Relaxed structures: KLaZr2O6

Biaxial strain was applied to KLaZr2O6 in the (001) plane. Positive strain is tensile. Indices refer to the conventional cell of the ordered crystal (Pmma). The atoms and the rest of the lattice relaxed, so that the only stress is the imposed one.

KLaZr2O6 (Pmma), unstable to distortion according to a learned potential, relaxed in PBE (VASP):
{"group": "Pmma", "cell": {"a": 5.84, "b": 8.337, "c": 5.839}, "sites": [["K", "2e", 0.25, 0, 0.7338], ["La", "2f", 0.25, 0.5, 0.7437], ["O", "2e", 0.25, 0, 0.1987], ["O", "2f", 0.25, 0.5, 0.3342], ["O", "4g", 0, 0.3139, 0], ["O", "4h", 0, 0.2436, 0.5], ["Zr", "4k", 0.25, 0.2456, 0.2498]]}

KLaZr2O6 (Pmma), -1.5% biaxial strain in the (001) plane, relaxed in PBE (VASP):
{"group": "Pmma", "cell": {"a": 5.752, "b": 8.212, "c": 5.9}, "sites": [["K", "2e", 0.25, 0, 0.7646], ["La", "2f", 0.25, 0.5, 0.7577], ["O", "2e", 0.25, 0, 0.3085], ["O", "2f", 0.25, 0.5, 0.1648], ["O", "4g", 0, 0.2416, 0], ["O", "4h", 0, 0.3146, 0.5], ["Zr", "4k", 0.25, 0.2456, 0.2509]]}

KLaZr2O6 (Pmma), -0.75% biaxial strain in the (001) plane, relaxed in PBE (VASP):
{"group": "Pmma", "cell": {"a": 5.796, "b": 8.274, "c": 5.869}, "sites": [["K", "2e", 0.25, 0, 0.7654], ["La", "2f", 0.25, 0.5, 0.7571], ["O", "2e", 0.25, 0, 0.3047], ["O", "2f", 0.25, 0.5, 0.1654], ["O", "4g", 0, 0.2427, 0], ["O", "4h", 0, 0.3142, 0.5], ["Zr", "4k", 0.25, 0.2457, 0.2506]]}

KLaZr2O6 (Pmma), +0.75% biaxial strain in the (001) plane, relaxed in PBE (VASP):
{"group": "Pmma", "cell": {"a": 5.884, "b": 8.399, "c": 5.809}, "sites": [["K", "2e", 0.25, 0, 0.7332], ["La", "2f", 0.25, 0.5, 0.7446], ["O", "2e", 0.25, 0, 0.2017], ["O", "2f", 0.25, 0.5, 0.3339], ["O", "4g", 0, 0.3136, 0], ["O", "4h", 0, 0.2443, 0.5], ["Zr", "4k", 0.25, 0.2455, 0.2502]]}

KLaZr2O6 (Pmma), +1.5% biaxial strain in the (001) plane, relaxed in PBE (VASP):
{"group": "Pmma", "cell": {"a": 5.927, "b": 8.462, "c": 5.779}, "sites": [["K", "2e", 0.25, 0, 0.7327], ["La", "2f", 0.25, 0.5, 0.7457], ["O", "2e", 0.25, 0, 0.2042], ["O", "2f", 0.25, 0.5, 0.334], ["O", "4g", 0, 0.3133, 0], ["O", "4h", 0, 0.2448, 0.5], ["Zr", "4k", 0.25, 0.2454, 0.2506]]}

KLaZr2O6 (Pmma), +1.5% biaxial strain in the (001) plane, other dimensions held, relaxed in PBE (VASP):
{"group": "Pmma", "cell": {"a": 5.927, "b": 8.462, "c": 5.839}, "sites": [["K", "2e", 0.25, 0, 0.734], ["La", "2f", 0.25, 0.5, 0.7451], ["O", "2e", 0.25, 0, 0.2056], ["O", "2f", 0.25, 0.5, 0.3344], ["O", "4g", 0, 0.313, 0], ["O", "4h", 0, 0.2453, 0.5], ["Zr", "4k", 0.25, 0.2459, 0.2513]]}
